Relaxed structures: Ga3PAsSb

In Ga3PAsSb, one Sb atom in 8 was replaced by Sn or Te. All runs used one cell of 48 atoms, in which the atoms and the lattice relaxed.

Ga3PAsSb (P21), relaxed in r2SCAN (our DFT code):
{"group": "P2_1", "cell": {"a": 4.048, "b": 6.679, "c": 10.721, "beta": 100.82}, "sites": [["As", "2a", 0.2749, 0.3744, 0.5504], ["Ga", "2a", 0.0647, 0.4815, 0.1296], ["Ga", "2a", 0.2791, 0.0002, 0.5581], ["Ga", "2a", 0.3824, 0.5189, 0.7647], ["P", "2a", 0.3842, 0.8737, 0.7679], ["Sb", "2a", 0.056, 0.8733, 0.1117]]}

Ga3PAsSb (P21), relaxed in PBEsol (our DFT code):
{"group": "P2_1", "cell": {"a": 4.037, "b": 6.655, "c": 10.693, "beta": 100.79}, "sites": [["As", "2a", 0.2749, 0.3742, 0.5506], ["Ga", "2a", 0.0649, 0.4811, 0.13], ["Ga", "2a", 0.2791, 0.0001, 0.5579], ["Ga", "2a", 0.3825, 0.5191, 0.765], ["P", "2a", 0.3843, 0.874, 0.7679], ["Sb", "2a", 0.0559, 0.8734, 0.1112]]}

Ga3PAsSb (P21), relaxed in r2SCAN+D3(BJ) (our DFT code):
{"group": "P2_1", "cell": {"a": 4.027, "b": 6.647, "c": 10.668, "beta": 100.82}, "sites": [["As", "2a", 0.2749, 0.3743, 0.5504], ["Ga", "2a", 0.0647, 0.4814, 0.1297], ["Ga", "2a", 0.2791, 0.0005, 0.5579], ["Ga", "2a", 0.3824, 0.519, 0.7647], ["P", "2a", 0.3842, 0.8738, 0.7679], ["Sb", "2a", 0.0559, 0.8731, 0.1115]]}

Ga3PAsSb (started in P21), relaxed in HSE06 (our DFT code):
{"group": "Cmc2_1", "cell": {"a": 4.058, "b": 21.107, "c": 6.691}, "sites": [["As", "4a", 0, 0.2752, 0.3745], ["Ga", "4a", 0, 0.0645, 0.4814], ["Ga", "4a", 0, 0.2791, 0.0002], ["Ga", "4a", 0, 0.3824, 0.5188], ["P", "4a", 0, 0.3842, 0.8739], ["Sb", "4a", 0, 0.056, 0.8733]]}

Sn substituting for Sb in Ga3PAsSb (P21), 1 in 8, relaxed in r2SCAN (our DFT code):
48
Lattice="-8.0128 0.0071 6.7019 -8.0122 0.001 -6.7013 6.0146 -10.5989 -0.0051" pbc="T T T"
P -4.001 -8.123 -4.227
As -6.006 -4.756 -4.19
Sb -8.012 -1.17 -4.209
Ga -6.004 -9.202 -3.452
Ga -2.01 -9.221 -3.482
Ga -8.012 -5.922 -3.349
Ga -3.999 -5.921 -3.35
Ga -10.022 -2.499 -3.213
Ga -6.005 -2.502 -3.217
Sn -6.004 -9.455 -0.885
Sb -2.049 -9.425 -0.862
Sb 2.007 -9.436 -0.861
P -6.015 -2.461 -0.851
P -1.995 -2.463 -0.851
As -8.011 -5.844 -0.845
As -3.998 -5.831 -0.845
As -0.006 -5.845 -0.847
P -10.02 -2.482 -0.845
Ga -12.021 -1.346 -0.157
Ga -8.026 -1.375 -0.126
Ga -4.005 -1.385 -0.116
Ga 0.015 -1.38 -0.127
Ga -10.005 -4.679 0.005
Ga -6.01 -4.672 -0.006
Ga -2 -4.67 0.007
Ga 1.999 -4.696 0.01
Ga -0.02 -8.091 0.118
Ga 4.032 -8.089 0.118
Ga -7.939 -8.074 0.162
Ga -4.072 -8.066 0.158
P -8.013 -8.114 2.523
P -3.996 -8.115 2.521
P 0.005 -8.123 2.474
As -10.011 -4.744 2.506
As -6.006 -4.749 2.499
As -1.998 -4.748 2.506
Sb -12.019 -1.176 2.474
Sb -8.009 -1.166 2.493
Sb -4.006 -1.154 2.491
Ga -6.004 -9.231 3.221
Ga -1.986 -9.217 3.219
Ga -8.01 -5.904 3.36
Ga -4.003 -5.905 3.359
Ga -10.02 -2.494 3.485
Ga -6.002 -2.503 3.488
Sb -1.952 -9.423 5.839
As -4.001 -5.834 5.855
P -6.007 -2.491 5.857

Sn substituting for Sb in Ga3PAsSb (P21), 1 in 8, relaxed in PBEsol (our DFT code):
48
Lattice="-7.9821 0.0085 6.6793 -7.9814 0.0034 -6.6785 5.9941 -10.5828 -0.0043" pbc="T T T"
P -3.983 -8.105 -4.212
As -5.981 -4.742 -4.176
Sb -7.982 -1.157 -4.195
Ga -2.001 -9.2 -3.47
Ga -5.979 -9.175 -3.444
Ga -7.98 -5.909 -3.337
Ga -3.981 -5.91 -3.339
Ga -9.984 -2.49 -3.198
Ga -5.981 -2.493 -3.204
Sn -5.973 -9.449 -0.883
Sb -2.049 -9.414 -0.857
Sb 2.001 -9.43 -0.855
As -7.978 -5.842 -0.843
As -3.981 -5.823 -0.843
As -0.005 -5.841 -0.846
P -9.98 -2.481 -0.838
P -5.993 -2.455 -0.846
P -1.986 -2.459 -0.846
Ga -11.973 -1.349 -0.161
Ga -7.996 -1.372 -0.127
Ga -3.989 -1.386 -0.115
Ga 0.016 -1.379 -0.129
Ga -9.963 -4.673 0.004
Ga -5.986 -4.662 -0.009
Ga -1.99 -4.661 0.005
Ga 1.992 -4.692 0.011
Ga -0.022 -8.085 0.115
Ga 4.02 -8.082 0.115
Ga -7.898 -8.067 0.165
Ga -4.06 -8.051 0.164
P -7.98 -8.097 2.52
P -3.978 -8.099 2.519
P 0.007 -8.106 2.467
As -9.971 -4.73 2.496
As -5.981 -4.736 2.487
As -1.989 -4.735 2.496
Sb -11.973 -1.161 2.462
Sb -7.978 -1.154 2.486
Sb -3.991 -1.139 2.486
Ga -5.98 -9.211 3.211
Ga -1.975 -9.197 3.21
Ga -7.977 -5.891 3.348
Ga -3.986 -5.893 3.348
Ga -9.982 -2.485 3.475
Ga -5.979 -2.497 3.479
Sb -1.937 -9.413 5.823
As -3.985 -5.828 5.834
P -5.984 -2.49 5.841

Sn substituting for Sb in Ga3PAsSb (P21), 1 in 8, relaxed in r2SCAN+D3(BJ) (our DFT code):
48
Lattice="-7.9709 0.0066 6.6699 -7.9703 0.0016 -6.6692 5.9833 -10.5467 -0.0042" pbc="T T T"
P -3.98 -8.082 -4.206
As -5.975 -4.732 -4.17
Sb -7.97 -1.161 -4.19
Ga -2 -9.174 -3.464
Ga -5.973 -9.153 -3.435
Ga -7.97 -5.891 -3.33
Ga -3.977 -5.891 -3.331
Ga -9.97 -2.486 -3.196
Ga -5.973 -2.489 -3.2
Sn -5.972 -9.41 -0.881
Sb -2.039 -9.379 -0.858
Sb 1.997 -9.392 -0.858
As -7.969 -5.817 -0.841
As -3.976 -5.803 -0.841
As -0.005 -5.816 -0.844
P -9.967 -2.471 -0.839
P -1.985 -2.451 -0.846
P -5.984 -2.449 -0.846
Ga -11.958 -1.341 -0.158
Ga -7.984 -1.368 -0.126
Ga -3.984 -1.378 -0.116
Ga 0.015 -1.373 -0.127
Ga -9.952 -4.658 0.007
Ga -5.978 -4.65 -0.005
Ga 1.989 -4.675 0.013
Ga -1.989 -4.648 0.008
Ga -0.02 -8.053 0.117
Ga 4.011 -8.051 0.117
Ga -7.897 -8.036 0.162
Ga -4.051 -8.028 0.159
P -7.971 -8.073 2.512
P -3.974 -8.074 2.51
P 0.005 -8.082 2.463
As -9.959 -4.721 2.493
As -5.975 -4.725 2.486
As -1.987 -4.724 2.493
Sb -11.956 -1.167 2.46
Sb -7.967 -1.158 2.48
Sb -3.985 -1.144 2.479
Ga -5.973 -9.184 3.205
Ga -1.975 -9.17 3.204
Ga -7.968 -5.873 3.346
Ga -3.982 -5.875 3.345
Ga -9.968 -2.482 3.469
Ga -5.97 -2.491 3.472
Sb -1.941 -9.378 5.812
As -3.98 -5.806 5.827
P -5.976 -2.48 5.831

Sn substituting for Sb in Ga3PAsSb (P21), 1 in 8, relaxed in HSE06 (our DFT code):
48
Lattice="-8.0392 0.006 6.7136 -8.039 -0.0066 -6.7134 6.0288 -10.613 -0.0099" pbc="T T T"
P -4.019 -8.145 -4.239
As -6.031 -4.769 -4.197
Sb -8.039 -1.189 -4.213
Ga -2.026 -9.255 -3.503
Ga -6.029 -9.238 -3.481
Ga -8.042 -5.939 -3.363
Ga -4.016 -5.935 -3.364
Ga -10.055 -2.498 -3.227
Ga -6.026 -2.499 -3.231
Sn -6.027 -9.485 -0.904
Sb 2.009 -9.453 -0.867
Sb -2.079 -9.445 -0.872
As -8.039 -5.85 -0.851
As -0.009 -5.851 -0.851
As -4.016 -5.834 -0.851
P -6.037 -2.458 -0.855
P -2.002 -2.461 -0.854
P -10.053 -2.488 -0.848
Ga -12.061 -1.366 -0.149
Ga -8.056 -1.384 -0.121
Ga -4.019 -1.391 -0.114
Ga 0.017 -1.386 -0.123
Ga -10.043 -4.688 0.006
Ga -6.033 -4.672 -0.006
Ga -2.008 -4.673 0.008
Ga 2.004 -4.701 0.012
Ga -0.032 -8.102 0.112
Ga 4.046 -8.098 0.111
Ga -7.964 -8.072 0.169
Ga -4.094 -8.062 0.168
P -8.044 -8.136 2.532
P -4.015 -8.134 2.531
P -0.001 -8.141 2.474
As -10.048 -4.756 2.511
As -6.031 -4.756 2.504
As -2.009 -4.755 2.511
Sb -12.059 -1.195 2.485
Sb -8.037 -1.182 2.503
Sb -4.02 -1.17 2.497
Ga -6.029 -9.266 3.219
Ga -1.994 -9.248 3.212
Ga -8.039 -5.914 3.361
Ga -4.02 -5.913 3.36
Ga -10.052 -2.491 3.484
Ga -6.022 -2.495 3.486
Sb -1.945 -9.439 5.843
As -4.016 -5.84 5.862
P -6.027 -2.492 5.866

Sn substituting for Sb in Ga3PAsSb (P21), 1 in 8, relaxed in LDA (CP2K):
48
Lattice="-7.9339 0.0094 6.6327 -7.9328 0.0034 -6.6314 5.9584 -10.4882 -0.0052" pbc="T T T"
P -3.96 -8.043 -4.178
Sb -7.933 -1.153 -4.164
As -5.943 -4.703 -4.149
Ga -5.943 -9.105 -3.405
Ga -1.985 -9.126 -3.441
Ga -7.93 -5.858 -3.314
Ga -3.957 -5.861 -3.315
Ga -9.924 -2.463 -3.179
Ga -5.945 -2.466 -3.185
Sn -5.942 -9.352 -0.875
Sb -2.025 -9.323 -0.85
Sb 1.99 -9.339 -0.85
As -7.929 -5.786 -0.837
As -3.957 -5.774 -0.837
As -0.003 -5.784 -0.842
P -9.922 -2.446 -0.834
P -5.955 -2.427 -0.842
P -1.976 -2.431 -0.841
Ga -11.901 -1.316 -0.156
Ga -7.946 -1.352 -0.123
Ga -3.965 -1.365 -0.111
Ga 0.014 -1.359 -0.124
Ga -9.903 -4.624 0.003
Ga -5.948 -4.619 -0.009
Ga -1.978 -4.618 0.004
Ga 1.982 -4.642 0.009
Ga -0.015 -8.012 0.118
Ga 3.992 -8.011 0.118
Ga -7.854 -8.002 0.155
Ga -4.035 -7.995 0.152
Sb -11.9 -1.155 2.446
P -7.93 -8.032 2.495
P -3.955 -8.035 2.493
P 0.01 -8.042 2.453
As -9.91 -4.69 2.478
As -5.944 -4.695 2.47
As -1.975 -4.695 2.477
Sb -7.93 -1.15 2.469
Sb -3.967 -1.136 2.47
Ga -5.942 -9.134 3.192
Ga -1.965 -9.123 3.19
Ga -7.929 -5.842 3.322
Ga -3.961 -5.845 3.321
Ga -9.923 -2.457 3.447
Ga -5.943 -2.468 3.452
Sb -1.933 -9.322 5.781
As -3.96 -5.772 5.791
P -5.946 -2.453 5.799

Te substituting for Sb in Ga3PAsSb (P21), 1 in 8, relaxed in r2SCAN (our DFT code):
48
Lattice="-8.1475 0.0174 6.6709 -8.1373 0.021 -6.6584 6.1317 -10.5818 -0.0018" pbc="T T T"
P -4.037 -8.103 -4.157
As -6.086 -4.736 -4.165
Sb -8.128 -1.163 -4.162
Ga -6.083 -9.185 -3.557
Ga -2.008 -9.192 -3.465
Ga -8.12 -5.872 -3.337
Ga -4.054 -5.881 -3.336
Ga -10.156 -2.471 -3.207
Ga -6.1 -2.475 -3.202
Te -6.098 -9.367 -0.836
Sb -2.023 -9.395 -0.845
Sb 2.05 -9.387 -0.838
As -8.126 -5.771 -0.839
As -4.075 -5.788 -0.839
As 0.01 -5.812 -0.829
P -10.16 -2.432 -0.838
P -6.101 -2.43 -0.832
P -2.036 -2.444 -0.832
Ga -12.197 -1.446 -0.084
Ga -8.131 -1.364 -0.111
Ga -4.068 -1.36 -0.123
Ga 0.002 -1.379 -0.121
Ga -2.024 -4.664 0.002
Ga 2.053 -4.675 -0.002
Ga -10.167 -4.644 0.014
Ga -6.097 -4.639 0.017
Ga 0.01 -8.078 0.125
Ga 4.094 -8.087 0.122
Ga -8.188 -7.999 0.149
Ga -3.986 -8.02 0.145
P -8.123 -8.099 2.508
P -4.061 -8.108 2.504
P 0.006 -8.116 2.506
As -2.022 -4.755 2.499
As -10.165 -4.732 2.509
As -6.095 -4.743 2.511
Sb -12.208 -1.154 2.518
Sb -8.139 -1.168 2.507
Sb -4.063 -1.196 2.509
Ga -6.093 -9.178 3.206
Ga -2.025 -9.194 3.197
Ga -8.132 -5.878 3.343
Ga -4.058 -5.885 3.338
Ga -10.171 -2.469 3.467
Ga -6.109 -2.479 3.46
Sb -2.022 -9.391 5.822
As -4.062 -5.806 5.836
P -6.115 -2.436 5.828

Te substituting for Sb in Ga3PAsSb (P21), 1 in 8, relaxed in PBEsol (our DFT code):
48
Lattice="-8.1242 0.0189 6.6454 -8.1151 0.0221 -6.6343 6.1164 -10.5605 -0.0017" pbc="T T T"
As -6.068 -4.723 -4.151
P -4.023 -8.085 -4.136
Sb -8.105 -1.156 -4.147
Ga -6.065 -9.166 -3.55
Ga -1.999 -9.171 -3.46
Ga -8.095 -5.858 -3.326
Ga -4.042 -5.867 -3.326
Ga -10.127 -2.464 -3.194
Ga -6.083 -2.467 -3.19
Te -6.079 -9.351 -0.836
Sb -2.014 -9.379 -0.844
Sb 2.045 -9.371 -0.832
As -8.102 -5.756 -0.837
As -4.064 -5.775 -0.837
As 0.011 -5.8 -0.826
P -10.131 -2.424 -0.832
P -6.084 -2.424 -0.826
P -2.032 -2.44 -0.826
Ga -12.165 -1.434 -0.087
Ga -8.107 -1.361 -0.115
Ga -4.057 -1.357 -0.126
Ga -0.001 -1.379 -0.124
Ga -2.018 -4.655 0.001
Ga 2.049 -4.664 -0.003
Ga -10.139 -4.632 0.012
Ga -6.079 -4.628 0.018
Ga 0.011 -8.061 0.13
Ga 4.085 -8.073 0.126
Ga -8.163 -7.985 0.146
Ga -3.976 -8.006 0.143
P -8.096 -8.081 2.501
P -4.049 -8.09 2.498
P 0.007 -8.098 2.503
As -10.134 -4.72 2.498
As -6.076 -4.732 2.502
As -2.015 -4.746 2.489
Sb -8.116 -1.16 2.497
Sb -4.05 -1.192 2.499
Sb -12.173 -1.143 2.512
Ga -6.074 -9.155 3.192
Ga -2.019 -9.173 3.178
Ga -8.108 -5.865 3.329
Ga -4.045 -5.874 3.324
Ga -6.093 -2.471 3.447
Ga -10.142 -2.461 3.455
Sb -2.016 -9.377 5.798
As -4.05 -5.795 5.814
P -6.099 -2.428 5.808

Te substituting for Sb in Ga3PAsSb (P21), 1 in 8, relaxed in r2SCAN+D3(BJ) (our DFT code):
48
Lattice="-8.1103 0.0177 6.635 -8.0999 0.021 -6.6223 6.104 -10.5218 -0.0022" pbc="T T T"
P -4.018 -8.058 -4.132
As -6.058 -4.709 -4.143
Sb -8.09 -1.155 -4.141
Ga -6.055 -9.133 -3.534
Ga -1.998 -9.139 -3.446
Ga -8.082 -5.837 -3.318
Ga -4.035 -5.845 -3.317
Ga -10.109 -2.457 -3.189
Ga -6.071 -2.46 -3.184
Te -6.071 -9.315 -0.829
Sb -2.012 -9.343 -0.84
Sb 2.04 -9.335 -0.832
As -4.057 -5.754 -0.835
As 0.01 -5.777 -0.825
As -8.088 -5.736 -0.835
P -10.113 -2.416 -0.832
P -6.072 -2.415 -0.826
P -2.027 -2.43 -0.827
Ga -12.142 -1.438 -0.087
Ga -8.093 -1.358 -0.112
Ga -4.049 -1.354 -0.124
Ga 0.001 -1.374 -0.123
Ga -10.12 -4.618 0.014
Ga -6.068 -4.613 0.018
Ga -2.015 -4.639 0.002
Ga 2.044 -4.648 -0.002
Ga -8.151 -7.954 0.147
Ga -3.968 -7.976 0.143
Ga 0.011 -8.032 0.126
Ga 4.075 -8.041 0.122
P -8.085 -8.055 2.495
P -4.043 -8.063 2.491
P 0.007 -8.072 2.494
As -10.117 -4.705 2.494
As -6.067 -4.717 2.497
As -2.012 -4.729 2.484
Sb -8.101 -1.16 2.492
Sb -4.044 -1.188 2.494
Sb -12.152 -1.145 2.503
Ga -6.065 -9.125 3.189
Ga -2.017 -9.14 3.18
Ga -4.039 -5.85 3.321
Ga -8.095 -5.843 3.326
Ga -10.125 -2.455 3.449
Ga -6.081 -2.465 3.441
Sb -2.014 -9.339 5.791
As -4.044 -5.771 5.804
P -6.087 -2.42 5.797

Te substituting for Sb in Ga3PAsSb (P21), 1 in 8, relaxed in HSE06 (our DFT code):
48
Lattice="-8.1563 0.0072 6.6805 -8.1556 0.0062 -6.6797 6.1257 -10.579 -0.0011" pbc="T T T"
P -4.06 -8.12 -4.172
As -6.109 -4.748 -4.18
Sb -8.149 -1.18 -4.18
Ga -6.11 -9.209 -3.568
Ga -2.028 -9.208 -3.477
Ga -8.147 -5.89 -3.351
Ga -4.075 -5.893 -3.348
Ga -10.18 -2.488 -3.22
Ga -6.117 -2.484 -3.214
Sb -2.035 -9.401 -0.852
Te -6.115 -9.38 -0.841
Sb 2.043 -9.388 -0.84
As -8.143 -5.787 -0.848
As -4.085 -5.794 -0.846
As 0.002 -5.816 -0.836
P -10.178 -2.443 -0.846
P -6.112 -2.434 -0.839
P -2.041 -2.443 -0.838
Ga -12.227 -1.465 -0.09
Ga -8.147 -1.372 -0.119
Ga -4.076 -1.363 -0.128
Ga -0.004 -1.379 -0.121
Ga -10.194 -4.663 0.005
Ga -2.033 -4.666 0
Ga 2.045 -4.674 -0.002
Ga -6.112 -4.648 0.013
Ga -0.001 -8.085 0.124
Ga 4.088 -8.088 0.124
Ga -8.219 -8.024 0.139
Ga -4.003 -8.032 0.14
P -8.147 -8.121 2.501
P -4.076 -8.123 2.503
P -0.005 -8.124 2.507
As -6.113 -4.754 2.51
As -2.034 -4.76 2.501
As -10.19 -4.749 2.504
Sb -12.23 -1.173 2.514
Sb -8.155 -1.18 2.502
Sb -4.072 -1.205 2.507
Ga -6.113 -9.197 3.21
Ga -2.039 -9.207 3.203
Ga -8.155 -5.895 3.342
Ga -4.072 -5.896 3.342
Ga -10.19 -2.483 3.466
Ga -6.123 -2.486 3.463
Sb -2.034 -9.399 5.829
As -4.073 -5.813 5.845
P -6.126 -2.441 5.835

Te substituting for Sb in Ga3PAsSb (P21), 1 in 8, relaxed in LDA (CP2K):
48
Lattice="-8.0641 0.0201 6.6032 -8.0537 0.0238 -6.5906 6.0727 -10.4832 -0.0019" pbc="T T T"
P -3.989 -8.029 -4.112
As -6.02 -4.687 -4.124
Sb -8.043 -1.148 -4.119
Ga -6.016 -9.102 -3.519
Ga -1.982 -9.109 -3.43
Ga -8.033 -5.816 -3.304
Ga -4.01 -5.826 -3.303
Ga -10.049 -2.44 -3.174
Ga -6.036 -2.443 -3.169
Te -6.034 -9.279 -0.828
Sb -1.998 -9.307 -0.836
Sb 2.031 -9.3 -0.828
As 0.011 -5.756 -0.821
As -8.042 -5.71 -0.833
As -4.033 -5.73 -0.833
P -10.055 -2.401 -0.827
P -6.039 -2.4 -0.821
P -2.017 -2.416 -0.821
Ga -12.073 -1.418 -0.083
Ga 0 -1.361 -0.119
Ga -8.048 -1.343 -0.108
Ga -4.028 -1.34 -0.121
Ga -10.062 -4.593 0.013
Ga -6.033 -4.59 0.017
Ga -2.003 -4.616 0.001
Ga 2.034 -4.627 -0.003
Ga 0.012 -8.005 0.124
Ga 4.054 -8.017 0.121
Ga -8.101 -7.924 0.147
Ga -3.943 -7.948 0.141
P -8.035 -8.024 2.486
P -4.016 -8.034 2.482
P 0.01 -8.043 2.483
As -10.057 -4.683 2.483
As -6.03 -4.696 2.486
As -1.998 -4.71 2.473
Sb -8.054 -1.153 2.482
Sb -4.019 -1.184 2.483
Sb -12.081 -1.137 2.495
Ga -6.025 -9.094 3.175
Ga -2.001 -9.111 3.164
Ga -8.046 -5.823 3.309
Ga -4.014 -5.832 3.303
Ga -10.066 -2.438 3.432
Ga -6.046 -2.448 3.424
Sb -2 -9.303 5.762
As -4.02 -5.75 5.776
P -6.055 -2.406 5.77
